Relaxed structures: WMoO5

The W and Mo atoms of WMoO5 were arranged in different patterns on the sites that they share. All patterns used one cell of 14 atoms with 4 of these sites, and the atoms and the lattice relaxed.

WMoO5 (C2/m), C2/m order with 71% unlike pairs, relaxed in PBEsol (VASP):
{"group": "C2/m", "cell": {"a": 7.495, "b": 7.573, "c": 6.732, "beta": 106.16}, "sites": [["Mo", "4i", 0.0705, 0.5, 0.7861], ["O", "2c", 0, 0, 0.5], ["O", "2d", 0, 0.5, 0.5], ["O", "4i", 0.1521, 0, 0.1197], ["O", "4i", 0.1581, 0.5, 0.1193], ["O", "8j", 0.0723, 0.2498, 0.7904], ["W", "4i", 0.0732, 0, 0.7895]]}
